Relaxed structures: Ti4FeRh

A uniaxial stress strained Ti4FeRh along [110]. Positive strain is tensile. The atoms and the rest of the lattice relaxed, so that the only stress is the imposed one.

Ti4FeRh (P4/mmm), relaxed in MS-PBEl (VASP):
{"group": "P4/mmm", "cell": {"a": 3.02, "c": 9.712}, "sites": [["Fe", "1a", 0, 0, 0], ["Rh", "1d", 0.5, 0.5, 0.5], ["Ti", "2g", 0, 0, 0.3358], ["Ti", "2h", 0.5, 0.5, 0.1494]]}

Ti4FeRh (P4/mmm), -0.5% uniaxial strain along [110], relaxed in r2SCAN (VASP):
{"group": "Cmmm", "cell": {"a": 4.245, "b": 4.274, "c": 9.684}, "sites": [["Fe", "2a", 0, 0, 0], ["Rh", "2c", 0, 0.5, 0.5], ["Ti", "4k", 0, 0, 0.3353], ["Ti", "4l", 0, 0.5, 0.1493]]}

Ti4FeRh (P4/mmm), -0.5% uniaxial strain along [110], relaxed in PBEsol (GPAW):
{"group": "Cmmm", "cell": {"a": 4.22, "b": 4.25, "c": 9.558}, "sites": [["Fe", "2a", 0, 0, 0], ["Rh", "2c", 0, 0.5, 0.5], ["Ti", "4k", 0, 0, 0.3343], ["Ti", "4l", 0, 0.5, 0.1502]]}

Ti4FeRh (P4/mmm), -0.5% uniaxial strain along [110], relaxed in MS-PBEl (VASP):
{"group": "Cmmm", "cell": {"a": 4.249, "b": 4.277, "c": 9.726}, "sites": [["Fe", "2a", 0, 0, 0], ["Rh", "2c", 0, 0.5, 0.5], ["Ti", "4k", 0, 0, 0.3358], ["Ti", "4l", 0, 0.5, 0.1493]]}

Ti4FeRh (P4/mmm), -1% uniaxial strain along [110], relaxed in r2SCAN (VASP):
{"group": "Cmmm", "cell": {"a": 4.224, "b": 4.283, "c": 9.698}, "sites": [["Fe", "2a", 0, 0, 0], ["Rh", "2c", 0, 0.5, 0.5], ["Ti", "4k", 0, 0, 0.3352], ["Ti", "4l", 0, 0.5, 0.1492]]}

Ti4FeRh (P4/mmm), -1% uniaxial strain along [110], relaxed in PBEsol (GPAW):
{"group": "Cmmm", "cell": {"a": 4.199, "b": 4.258, "c": 9.573}, "sites": [["Fe", "2a", 0, 0, 0], ["Rh", "2c", 0, 0.5, 0.5], ["Ti", "4k", 0, 0, 0.3343], ["Ti", "4l", 0, 0.5, 0.1501]]}

Ti4FeRh (P4/mmm), -1% uniaxial strain along [110], relaxed in MS-PBEl (VASP):
{"group": "Cmmm", "cell": {"a": 4.228, "b": 4.279, "c": 9.759}, "sites": [["Fe", "2a", 0, 0, 0], ["Rh", "2c", 0, 0.5, 0.5], ["Ti", "4k", 0, 0, 0.3354], ["Ti", "4l", 0, 0.5, 0.1491]]}

Ti4FeRh (P4/mmm), -1.5% uniaxial strain along [110], relaxed in r2SCAN (VASP):
{"group": "Cmmm", "cell": {"a": 4.202, "b": 4.291, "c": 9.713}, "sites": [["Fe", "2a", 0, 0, 0], ["Rh", "2c", 0, 0.5, 0.5], ["Ti", "4k", 0, 0, 0.3352], ["Ti", "4l", 0, 0.5, 0.1491]]}

Ti4FeRh (P4/mmm), -1.5% uniaxial strain along [110], relaxed in PBEsol (GPAW):
{"group": "Cmmm", "cell": {"a": 4.178, "b": 4.266, "c": 9.589}, "sites": [["Fe", "2a", 0, 0, 0], ["Rh", "2c", 0, 0.5, 0.5], ["Ti", "4k", 0, 0, 0.3342], ["Ti", "4l", 0, 0.5, 0.15]]}

Ti4FeRh (P4/mmm), -1.5% uniaxial strain along [110], relaxed in MS-PBEl (VASP):
{"group": "Cmmm", "cell": {"a": 4.206, "b": 4.286, "c": 9.777}, "sites": [["Fe", "2a", 0, 0, 0], ["Rh", "2c", 0, 0.5, 0.5], ["Ti", "4k", 0, 0, 0.3354], ["Ti", "4l", 0, 0.5, 0.1491]]}

Ti4FeRh (P4/mmm), -1.5% uniaxial strain along [110], other dimensions held, relaxed in r2SCAN (VASP):
{"group": "Cmmm", "cell": {"a": 4.202, "b": 4.266, "c": 9.67}, "sites": [["Fe", "2a", 0, 0, 0], ["Rh", "2c", 0, 0.5, 0.5], ["Ti", "4k", 0, 0, 0.335], ["Ti", "4l", 0, 0.5, 0.1493]]}

Ti4FeRh (P4/mmm), -1.5% uniaxial strain along [110], other dimensions held, relaxed in PBEsol (GPAW):
{"group": "Cmmm", "cell": {"a": 4.178, "b": 4.241, "c": 9.544}, "sites": [["Fe", "2a", 0, 0, 0], ["Rh", "2c", 0, 0.5, 0.5], ["Ti", "4k", 0, 0, 0.334], ["Ti", "4l", 0, 0.5, 0.1502]]}

Ti4FeRh (P4/mmm), -1.5% uniaxial strain along [110], other dimensions held, relaxed in MS-PBEl (VASP):
{"group": "Cmmm", "cell": {"a": 4.206, "b": 4.271, "c": 9.711}, "sites": [["Fe", "2a", 0, 0, 0], ["Rh", "2c", 0, 0.5, 0.5], ["Ti", "4k", 0, 0, 0.3354], ["Ti", "4l", 0, 0.5, 0.1493]]}
